Y3ScGa2Se6 (Cm)

Y3ScGa2Se6 was modelled from YScSe2 (R3m) by replacing 66.7% of the Sc by Ga in an ordered pattern.

How was it computed?
r2SCAN: meta-GGA DFT, gave the structure
PBEsol: plane-wave DFT, relaxed for itself
MACE-MPA-0: machine-learned potential, relaxed for itself

Computing times, on virtual CPUs of a shared AMD EPYC server
Method | k-points | One run
r2SCAN | 5×5×4 | 2 min on 1 CPU
PBEsol | 5×5×4 | 75 s on 1 CPU
MACE-MPA-0 | n/a | under 1 s on 1 CPU
One run is the wall time to compute the 12-atom cell from scratch, at fixed geometry with those k-points, plus any analysis of its bands, orbitals and charges, which differs between methods.

The density of states is a broadened average over interpolated bands, and can be 20% or more from the value at the Fermi level itself.

Where are the atoms?
The crystal is monoclinic (Cm). Its primitive cell in extended XYZ format, in Å:
12
Lattice="6.0318 3.4941 -0.0003 6.0318 -3.4941 0.0003 0 2.3303 -6.9146" pbc="T T T"
Ga 6.05 3.487 -3.546
Ga 4.003 -0.007 -3.546
Sc 8.042 0.017 -3.671
Se 10.025 1.085 -5.216
Se 2.011 1.311 -5.233
Se 6.059 1.085 -5.216
Se 6.2 -1.09 -1.821
Se 3.853 2.404 -1.821
Se 8.042 2.185 -1.821
Y 5.977 3.467 -0.163
Y 4.076 -0.027 -0.163
Y 8.042 2.395 -6.885

What does the calculation predict?
Property | r2SCAN | PBEsol | MACE-MPA-0
Formation energy (eV/atom) | −1.475 | −1.338 | −1.329
Volume per atom (Å³) | 24.29 | 23.12 | 24.56
Bulk modulus (GPa) | 53 | 55 | 54
Density of states within 0.4 eV of E_F (states/eV per atom) | 0.47 | 0.48 | n/a
Shear modulus (GPa) | 30 | 31 | 28
Debye temperature from elasticity (K) | 272 | 275 | 264

It has no band gap in r2SCAN.

What is known of its stability?
At 0 K, PBEsol finds no imaginary vibration at the zone centre. Its r2SCAN energy of mixing from YScSe2 and YGaSe2 in the R3m structure is +30 meV/atom.